Trigonal HfNbAlC from first principles

HfNbAlC was built from HfNbAlC (P-3m1; itself made from TiNbAlC by substitution) by rearranging the Nb and Hf atoms into a pattern of space group P3m1.

How was it computed?
r2SCAN: meta-GGA DFT (VASP), gave the structure
PBEsol: plane-wave DFT (Quantum ESPRESSO), relaxed for itself
SevenNet-l3i5: machine-learned potential, relaxed for itself

Computing times, on virtual CPUs of a shared server
Method | k-points | One run
r2SCAN (VASP) | 11×11×1 | not given
r2SCAN (GPAW) | 11×11×1 | 5.4 min on 8 CPUs
PBEsol (Quantum ESPRESSO) | 11×11×1 | not given
SCAN (VASP) | 11×11×1 | not given
SevenNet-l3i5 | n/a | under 1 s on 1 CPU
One run is the wall time to compute the 16-atom cell from scratch, at fixed geometry with those k-points, plus any analysis of its bands, orbitals and charges, which differs between methods.

The density of states is a broadened average over interpolated bands, and can be 20% or more from the value at the Fermi level itself. The formation energy's elemental references include diamond-cubic C.

Where are the atoms?
The crystal is trigonal (P3m1). Its primitive cell in POSCAR format:
HfNbAlC
1.0
0 2.7465 1.5857
0 -2.7465 1.5857
28.3486 0 0
C Al Nb Hf
4 4 4 4
Direct
0 0 0.2526
0 0 0.7461
0 0 0.003
0 0 0.4955
0.6667 0.3333 0.3737
0.6667 0.3333 0.8749
0.3333 0.6667 0.1313
0.3333 0.6667 0.6241
0.6667 0.3333 0.2098
0.6667 0.3333 0.7025
0.3333 0.6667 0.2959
0.3333 0.6667 0.4519
0.3333 0.6667 0.7913
0.3333 0.6667 0.9582
0.6667 0.3333 0.0482
0.6667 0.3333 0.5409

What does the calculation predict?
Method | Formation energy (eV/atom) | Volume per atom (Å³) | Bulk modulus (GPa) | Density of states within 0.4 eV of E_F (states/eV per atom)
r2SCAN | −0.725 | 15.43 | n/a | 0.32
PBEsol | −0.666 | 15.20 | n/a | 0.34
SevenNet-l3i5 | −0.634 | 15.75 | 149 | n/a

It has no band gap in r2SCAN, and the states at the Fermi level are mainly Nb d and Hf d.

What is known of its stability?
At 0 K, SevenNet-l3i5 finds no imaginary vibration in a supercell of 64 atoms. In r2SCAN another ordering, of space group P63mc, lies 13 meV/atom lower.